Relaxed structures: Y3RhGa3Si2

One point defect at a time was put into Y3RhGa3Si2: Ga-on-Y antisite; Y interstitial. The perfect cell has 27 atoms. Its lattice was held, and the atoms relaxed.

Y3RhGa3Si2 (P31m), relaxed in r2SCAN (VASP):
{"group": "P31m", "cell": {"a": 6.868, "c": 4.2}, "sites": [["Ga", "3c", 0, 0.2366, 0.5], ["Rh", "1a", 0, 0, 0.0001], ["Si", "2b", "1/3", "2/3", 0.5], ["Y", "3c", 0, 0.5872, 0]]}

Y3RhGa3Si2 (started in P31m), relaxed in PBEsol (VASP):
{"group": "P-62m", "cell": {"a": 6.807, "c": 4.161}, "sites": [["Ga", "3g", 0, 0.2379, 0.5], ["Rh", "1a", 0, 0, 0], ["Si", "2d", "1/3", "2/3", 0.5], ["Y", "3f", 0, 0.5866, 0]]}

A neutral Ga-on-Y antisite in Y3RhGa3Si2 (P31m), 27-atom cell, relaxed in r2SCAN (VASP):
27
Lattice="3.4342 -5.9482 -4.1996 -6.8684 0 -4.1996 3.4342 5.9482 -4.1996" pbc="T T T"
Ga 0.815 -1.431 -10.461
Ga -1.584 0 -10.503
Ga 0.815 1.431 -10.461
Y -1.433 -2.571 -8.378
Rh -0.023 0 -8.412
Y -1.433 2.571 -8.378
Y 2.803 0 -8.339
Si 3.434 -2.002 -6.323
Si -3.446 -1.946 -6.318
Ga 0.789 -1.432 -6.304
Ga -1.632 0 -6.334
Ga 0.789 1.432 -6.304
Si -3.446 1.946 -6.318
Si 3.434 2.002 -6.323
Si -0.003 -3.994 -6.248
Si -0.003 3.994 -6.248
Y 2.874 0 -4.264
Y 2.028 -3.515 -4.21
Y -1.489 -2.363 -4.203
Rh -6.669 0 -4.185
Ga -4.105 0 -4.196
Rh 0.047 0 -4.212
Y -1.489 2.363 -4.203
Y 2.028 3.515 -4.21
Ga 0.823 -1.405 -2.133
Ga -1.613 0 -2.083
Ga 0.823 1.405 -2.133

A neutral Ga-on-Y antisite in Y3RhGa3Si2 (P31m), 27-atom cell, relaxed in PBEsol (VASP):
27
Lattice="3.4037 -5.8955 -4.1609 -6.8075 0 -4.1609 3.4037 5.8955 -4.1609" pbc="T T T"
Ga 0.802 -1.428 -10.362
Ga -1.583 0 -10.411
Ga 0.802 1.428 -10.362
Y -1.423 -2.546 -8.3
Rh -0.026 0 -8.334
Y 2.785 0 -8.26
Y -1.423 2.546 -8.3
Si 3.405 -1.985 -6.265
Si -3.419 -1.923 -6.256
Ga -1.626 0 -6.269
Si -3.419 1.923 -6.256
Si 3.405 1.985 -6.265
Si -0.006 -3.968 -6.195
Ga 0.789 -1.424 -6.248
Ga 0.789 1.424 -6.248
Si -0.006 3.968 -6.195
Y 2.007 -3.479 -4.172
Y -1.474 -2.356 -4.165
Ga -4.043 0 -4.157
Rh 0.045 0 -4.174
Y 2.852 0 -4.228
Y -1.474 2.356 -4.165
Y 2.007 3.479 -4.172
Rh -6.605 0 -4.147
Ga 0.818 -1.401 -2.113
Ga -1.603 0 -2.062
Ga 0.818 1.401 -2.113

A neutral Y interstitial in Y3RhGa3Si2 (P31m), 27-atom cell, relaxed in r2SCAN (VASP):
28
Lattice="3.4342 -5.9482 -4.1996 -6.8684 0 -4.1996 3.4342 5.9482 -4.1996" pbc="T T T"
Ga 0.748 1.296 -10.612
Ga 0.756 -1.459 -10.527
Ga -1.641 -0.075 -10.527
Y 2.873 -0.133 -8.533
Y -1.551 2.422 -8.533
Y -1.414 -2.448 -8.44
Rh 0.008 0.014 -8.416
Si -0.037 -3.838 -6.363
Si -3.305 -1.951 -6.363
Si 3.387 1.706 -6.38
Si -0.216 3.786 -6.38
Si 3.316 -2.02 -6.253
Ga 0.767 -1.367 -6.282
Ga -1.568 -0.019 -6.282
Ga 0.795 1.377 -6.31
Si -3.408 1.861 -6.253
Y 2.421 4.192 -6.304
Y -1.602 -2.774 -4.493
Y 2.866 -0.013 -4.24
Y -1.444 2.476 -4.24
Rh 3.365 5.828 -4.216
Y 1.899 -3.342 -4.067
Rh -0.039 -0.067 -4.132
Y -3.844 -0.026 -4.067
Y 1.868 3.235 -3.811
Ga 1.45 -1.028 -2.013
Ga -1.615 0.742 -2.013
Ga 0.805 1.394 -1.933

A neutral Y interstitial in Y3RhGa3Si2 (P31m), 27-atom cell, relaxed in PBEsol (VASP):
28
Lattice="3.4037 -5.8955 -4.1609 -6.8075 0 -4.1609 3.4037 5.8955 -4.1609" pbc="T T T"
Ga 0.749 1.298 -10.521
Ga 0.746 -1.452 -10.435
Ga -1.63 -0.08 -10.435
Y 2.851 -0.134 -8.457
Y -1.541 2.402 -8.457
Y -1.4 -2.424 -8.37
Rh 0.01 0.018 -8.341
Si -0.059 -3.802 -6.307
Si -3.263 -1.952 -6.307
Si 3.361 1.693 -6.325
Si -0.215 3.757 -6.325
Si 3.281 -2.006 -6.196
Ga 0.764 -1.36 -6.219
Ga -1.56 -0.019 -6.219
Ga 0.79 1.368 -6.239
Si -3.378 1.839 -6.196
Y 2.396 4.151 -6.236
Y -1.588 -2.75 -4.423
Y 2.857 -0.019 -4.202
Y -1.445 2.465 -4.202
Rh 3.335 5.776 -4.184
Rh -0.033 -0.057 -4.082
Y 1.873 -3.306 -4.03
Y -3.8 -0.031 -4.03
Y 1.844 3.195 -3.793
Ga 1.438 -1.02 -2
Ga -1.603 0.735 -2
Ga 0.808 1.399 -1.906
